Relaxed structures: AlBNAs

In AlBNAs at 2 GPa, every Al atom was replaced by Ga or In. Each began in the structure of AlBNAs, and the atoms and the lattice relaxed at 2 GPa within its symmetry.

AlBNAs (R3m), at 2 GPa, relaxed in r2SCAN (VASP):
{"group": "R3m", "cell": {"a": 2.976, "c": 39.299}, "sites": [["Al", "3a", 0, 0, 0.0146], ["Al", "3a", 0, 0, 0.2833], ["As", "3a", 0, 0, 0.5357], ["As", "3a", 0, 0, 0.7947], ["B", "3a", 0, 0, 0.4842], ["B", "3a", 0, 0, 0.7418], ["N", "3a", 0, 0, 0.0634], ["N", "3a", 0, 0, 0.3322]]}

AlBNAs (R3m), at 2 GPa, relaxed in PBEsol (VASP):
{"group": "R3m", "cell": {"a": 2.964, "c": 38.704}, "sites": [["Al", "3a", 0, 0, 0.0135], ["Al", "3a", 0, 0, 0.2809], ["As", "3a", 0, 0, 0.5383], ["As", "3a", 0, 0, 0.7955], ["B", "3a", 0, 0, 0.4859], ["B", "3a", 0, 0, 0.7416], ["N", "3a", 0, 0, 0.0635], ["N", "3a", 0, 0, 0.3308]]}

AlBNAs (R3m), at 2 GPa, relaxed in LDA (CP2K):
{"group": "R3m", "cell": {"a": 2.938, "c": 38.349}, "sites": [["Al", "3a", 0, 0, 0.0137], ["Al", "3a", 0, 0, 0.2811], ["As", "3a", 0, 0, 0.538], ["As", "3a", 0, 0, 0.7956], ["B", "3a", 0, 0, 0.4855], ["B", "3a", 0, 0, 0.7417], ["N", "3a", 0, 0, 0.0635], ["N", "3a", 0, 0, 0.331]]}

GaBNAs (R3m), at 2 GPa, relaxed in r2SCAN (VASP):
{"group": "R3m", "cell": {"a": 3.001, "c": 40.298}, "sites": [["As", "3a", 0, 0, 0.5338], ["As", "3a", 0, 0, 0.7947], ["B", "3a", 0, 0, 0.4835], ["B", "3a", 0, 0, 0.743], ["Ga", "3a", 0, 0, 0.0157], ["Ga", "3a", 0, 0, 0.2822], ["N", "3a", 0, 0, 0.0652], ["N", "3a", 0, 0, 0.3318]]}

GaBNAs (R3m), at 2 GPa, relaxed in PBEsol (VASP):
{"group": "R3m", "cell": {"a": 2.979, "c": 39.681}, "sites": [["As", "3a", 0, 0, 0.5366], ["As", "3a", 0, 0, 0.7953], ["B", "3a", 0, 0, 0.4854], ["B", "3a", 0, 0, 0.7426], ["Ga", "3a", 0, 0, 0.0146], ["Ga", "3a", 0, 0, 0.2799], ["N", "3a", 0, 0, 0.0651], ["N", "3a", 0, 0, 0.3304]]}

GaBNAs (R3m), at 2 GPa, relaxed in LDA (CP2K):
{"group": "R3m", "cell": {"a": 2.962, "c": 39.429}, "sites": [["As", "3a", 0, 0, 0.536], ["As", "3a", 0, 0, 0.7955], ["B", "3a", 0, 0, 0.4849], ["B", "3a", 0, 0, 0.743], ["Ga", "3a", 0, 0, 0.015], ["Ga", "3a", 0, 0, 0.2799], ["N", "3a", 0, 0, 0.0654], ["N", "3a", 0, 0, 0.3304]]}

InBNAs (R3m), at 2 GPa, relaxed in r2SCAN (VASP):
{"group": "R3m", "cell": {"a": 3.133, "c": 41.87}, "sites": [["As", "3a", 0, 0, 0.2031], ["As", "3a", 0, 0, 0.4692], ["B", "3a", 0, 0, 0.2523], ["B", "3a", 0, 0, 0.5177], ["In", "3a", 0, 0, 0.7237], ["In", "3a", 0, 0, 0.9822], ["N", "3a", 0, 0, 0.6722], ["N", "3a", 0, 0, 0.9296]]}

InBNAs (R3m), at 2 GPa, relaxed in PBEsol (VASP):
{"group": "R3m", "cell": {"a": 3.108, "c": 41.315}, "sites": [["As", "3a", 0, 0, 0.2025], ["As", "3a", 0, 0, 0.467], ["B", "3a", 0, 0, 0.2525], ["B", "3a", 0, 0, 0.5162], ["In", "3a", 0, 0, 0.7258], ["In", "3a", 0, 0, 0.9829], ["N", "3a", 0, 0, 0.6736], ["N", "3a", 0, 0, 0.9295]]}

InBNAs (R3m), at 2 GPa, relaxed in LDA (CP2K):
{"group": "R3m", "cell": {"a": 3.083, "c": 41.091}, "sites": [["As", "3a", 0, 0, 0.5326], ["As", "3a", 0, 0, 0.7976], ["B", "3a", 0, 0, 0.4835], ["B", "3a", 0, 0, 0.7478], ["In", "3a", 0, 0, 0.0175], ["In", "3a", 0, 0, 0.274], ["N", "3a", 0, 0, 0.0708], ["N", "3a", 0, 0, 0.3263]]}
